Mn3Ir (Fm-3m)

Mn3Ir was built from Fe3Ir (Fm-3m) by replacing Fe by Mn.

How was it computed?
Structure relaxed by r2SCAN in our DFT code. Relaxed separately: the hybrid HSE06 (our DFT code).

Computing times, on virtual CPUs of a shared AMD EPYC server
Method | k-points | One run
r2SCAN (our DFT code) | 11×11×11 | 34 s on 1 CPU
r2SCAN (VASP) | 11×11×11 | not given
v2-sregTM (VASP) | 11×11×11 | not given
SCAN (VASP) | 11×11×11 | not given
HSE06 (our DFT code) | 9×9×9 | 30 s on 8 CPUs
PBEsol+DMFT (w2dynamics) | 16×16×16 | not given
One run is the wall time to compute the 4-atom cell from scratch, at fixed geometry with those k-points, plus any analysis of its bands, orbitals and charges, which differs between methods. DMFT's k-points and times are for primitive cells, which can have fewer atoms, and one run covers its bands and all the iterations of its loop.

A machine-learned potential finds that this structure, once disturbed, distorts and gains at least 94 meV per atom. r2SCAN tends to overstate a metal's moments. The formation energy's elemental references include antiferromagnetic fcc Mn. HSE06 tends to make a metal's bands too wide and its moments too large, so a GGA is often nearer to measurement. Bulk Mn3Ir was computed with parallel spins. At its relaxed geometry under PBEsol, one antiparallel start ends about 15 meV per magnetic atom higher, and no other order was tried. That test may not hold for r2SCAN, which finds much larger moments.

Where are the atoms?
The crystal is cubic (Fm-3m). Its primitive cell in JSON:
{"lattice_angstrom": [[0.0, 3.0867, 3.0867], [3.0867, 0.0, 3.0867], [3.0867, 3.0867, 0.0]], "species": ["Mn", "Mn", "Mn", "Ir"], "fractional": [[0.0, 0.0, 0.0], [0.25, 0.25, 0.25], [0.75, 0.75, 0.75], [0.5, 0.5, 0.5]]}

What is known of its stability?
At 0 K, r2SCAN finds no imaginary vibration at the zone centre, though the machine-learned potential PET-OMat-S finds a vibration that is very soft or unstable.

What does the calculation predict?
Formation energy (eV/atom): r2SCAN gives −0.173, HSE06 gives −0.139
Spin moment per atom (μB): r2SCAN gives 3.02, HSE06 gives 3.19
Volume per atom (Å³): r2SCAN gives 14.70, HSE06 gives 15.33

It has no band gap in r2SCAN, and the states at the Fermi level are mainly Mn d and Ir d. It has none in HSE06 either. LDA in our DFT code disagrees on the volume per atom, giving 11.84 Å³. The machine-learned potential PET-OMat-S disagrees on the volume per atom, giving 13.07 Å³. Dynamical mean-field theory (PBEsol+DMFT in w2dynamics; U = 6 eV and J = 0.76 eV on Mn d) describes the paramagnet at 600 K. Such results depend on U and J. The paramagnet is a bad metal, in which d electrons of Mn scatter too strongly to form quasiparticles, so it has no mass enhancement. It has unscreened d moments of up to 3.7 μB.

What has been measured?
A sample of this composition has been made, with a cell that fits Pm-3m (quoted by Yamada et al., 2024).